Relaxed structures: RuIrCo

In RuIrCo, every Ir atom was replaced by Ni, Cu or Rh. Each began in the structure of RuIrCo, and the atoms and the lattice relaxed within its symmetry.

RuNiCo (Imm2), relaxed in PBE (VASP):
{"group": "Imm2", "cell": {"a": 2.588, "b": 3.576, "c": 7.573}, "sites": [["Co", "2a", 0, 0, 0.3348], ["Ni", "2a", 0, 0, 0.6669], ["Ru", "2a", 0, 0, 0.9983]]}

RuCuCo (Imm2), held on the lattice of RuIrCo, spin-polarized, relaxed in PBE (VASP):
{"group": "Imm2", "cell": {"a": 2.678, "b": 3.695, "c": 7.895}, "sites": [["Co", "2a", 0, 0, 0.338], ["Cu", "2a", 0, 0, 0.6677], ["Ru", "2a", 0, 0, 0.9943]]}
